Crystal record: ZrTi2VC2N2 (P2/m)

ZrTi2VC2N2 was modelled from Ti3VC2N2 (R-3m; itself made from TiN by substitution) by replacing 33.3% of the Ti by Zr in an ordered pattern.

VASP relaxed the cell in PBE, with PBE PAW potentials (C, N, Ti_sv, V_sv, Zr_sv), a 520 eV cutoff, Gaussian smearing of 0.1 eV. A copy was also relaxed with the machine-learned potential MACE-MPA-0.

Computing times, on virtual CPUs of a shared server
Method | k-points | One run
PBE (VASP) | 10×6×3 | 3.4 min on 6 CPUs
MACE-MPA-0 | n/a | under 1 s on 1 CPU
One run is the wall time to compute the 16-atom cell from scratch, at fixed geometry with those k-points, plus any analysis of its bands, orbitals and charges, which differs between methods.

The density of states is a broadened average over interpolated bands, and can be 20% or more from the value at the Fermi level itself. The formation energy's elemental references include diamond-cubic C.

The crystal is monoclinic (P2/m). Its primitive cell in extended XYZ format, in Å:
16
Lattice="0 1.54 -2.6673 0.0014 -4.6151 -2.6646 -10.0328 1.5407 0.8895" pbc="T T T"
C -3.836 -0.039 -0.023
C -3.865 -1.496 -2.642
C -6.196 -3.035 -1.752
C -6.166 -0.038 -1.8
N -8.841 1.575 -0.869
N -8.815 -1.569 -0.906
N -1.191 -3.11 -3.574
N -1.216 -1.506 -0.869
Zr -7.488 -0.001 -0.001
Zr -2.544 -3.074 -1.774
Ti -7.435 -1.531 -2.662
Ti 0 0 0
Ti 0.001 -1.538 -2.666
Ti -2.596 -0.004 -1.78
V -5.016 1.54 -0.889
V -5.016 -1.537 -0.888

Property | PBE | MACE-MPA-0
Formation energy (eV/atom) | −1.181 | −1.192
Volume per atom (Å³) | 10.29 | 10.34
Bulk modulus (GPa) | n/a | 268
Density of states within 0.4 eV of E_F (states/eV per atom) | 0.42 | n/a

It has no band gap in PBE, and the states at the Fermi level are mainly Ti d and V d.

At 0 K, MACE-MPA-0 finds no imaginary vibration in a supercell of 64 atoms. Its PBE energy of mixing from Ti3VC2N2 and Zr3VC2N2 in the R-3m structure is +43 meV/atom.